CaZn3O4 (P3m1)

This crystal was modelled from MgZn3O4 (P3m1; itself made from ZnO by substitution) by replacing Mg by Ca.

Method
Structure relaxed by PBEsol in the program VASP. Also run on that structure: G0W0@PBE (VASP) and LAK (VASP). Relaxed separately: the machine-learned potential MACE-MPA-0.

Computing times, on virtual CPUs of a shared server
Method | k-points | One run
PBEsol (VASP) | 10×10×3 | not given
LAK (VASP) | 10×10×3 | not given
HSE06@PBE (GPAW) | 5×5×2 | 2.6 min on 4 CPUs
G0W0@PBE (VASP) | 4×4×1 | not given
MACE-MPA-0 | n/a | under 1 s on 1 CPU
One run is the wall time to compute the 8-atom cell from scratch, at fixed geometry with those k-points, plus any analysis of its bands, orbitals and charges, which differs between methods.

The G0W0@PBE gap is rough, as its k-mesh is coarse.

Structure
The crystal is trigonal (P3m1). Its primitive cell in POSCAR format:
CaZn3O4
1.0
3.3513 0 0
-1.6756 2.9023 0
0 0 10.7637
O Ca Zn
4 1 3
Direct
0 0 0.4603
0.6667 0.3333 0.1675
0 0 0.9339
0.6667 0.3333 0.6986
0 0 0.2484
0.6667 0.3333 0.9859
0 0 0.7504
0.6667 0.3333 0.5156

Ca has 4 O at 2.12 to 2.28 Å; Zn has 4 O at 1.95 to 2.02 Å.

Properties
Property | Method and value
Band gap (eV) | PBEsol gives 1.03, G0W0@PBE gives 2.36, LAK gives 1.67
Formation energy (eV/atom) | PBEsol gives −1.777, MACE-MPA-0 gives −1.850
Volume per atom (Å³) | PBEsol gives 13.09, MACE-MPA-0 gives 13.77
Bulk modulus (GPa) | PBEsol gives 120, MACE-MPA-0 gives 106
Harmonic-mean electron mass (m_e) | PBEsol gives 0.216, LAK gives 0.270
Harmonic-mean hole mass (m_e) | PBEsol gives 1.16, LAK gives 1.20
Shear modulus (GPa) | PBEsol gives 19, MACE-MPA-0 gives 23

In PBEsol the gap is nearly direct; the valence edge is mainly O p and Zn d; the conduction edge is mainly Zn s and O s.

Stability
At 0 K, PBEsol finds no imaginary vibration at the zone centre.